ScAuC2 (P4/nmm)

ScAuC2 was modelled from ScAgC2 (P4/nmm; itself made from ScCoC2 by substitution) by replacing Ag by Au.

How was it computed?
We optimised the atoms and lattice with plane-wave PBE in Quantum ESPRESSO, keeping the symmetry. For comparison we relaxed it with the machine-learned potential PET-OMat-S.

Computing times, on virtual CPUs of a shared server
Method | k-points | One run
PBE (Quantum ESPRESSO) | 10×10×5 | 3.4 min on 2 CPUs
r2SCAN (VASP) | 10×10×5 | not given
PET-OMat-S | n/a | 1 s on 1 CPU
One run is the wall time to compute the 8-atom cell from scratch, at fixed geometry with those k-points, plus any analysis of its bands, orbitals and charges, which differs between methods.

A machine-learned potential finds that this structure, once disturbed, distorts and gains at least 334 meV per atom. The density of states is a broadened average over interpolated bands, and can be 20% or more from the value at the Fermi level itself. The formation energy's elemental references include diamond-cubic C.

Where are the atoms?
The crystal is tetragonal (P4/nmm). Its primitive cell in POSCAR format:
ScAuC2
1.0
3.6854 0 0
0 3.6854 0
0 0 7.9026
C Sc Au
4 2 2
Direct
0 0.5 0.7934
0.5 0 0.3754
0.5 0 0.2066
0 0.5 0.6246
0.5 0 0.6455
0 0.5 0.3545
0.5 0.5 0
0 0 0

What is known of its stability?
At 0 K, PET-OMat-S finds it unstable, with imaginary vibration at the zone centre (down to 223i cm⁻¹). In PBE it is unstable against its elements.

What does the calculation predict?
Method | Formation energy (eV/atom) | Volume per atom (Å³) | Density of states at E_F (states/eV per atom)
PBE | 0.250 | 13.42 | 0.34
PET-OMat-S | 0.252 | 13.42 | n/a

It has no band gap in PBE, and the states at the Fermi level are mainly Sc d and C p.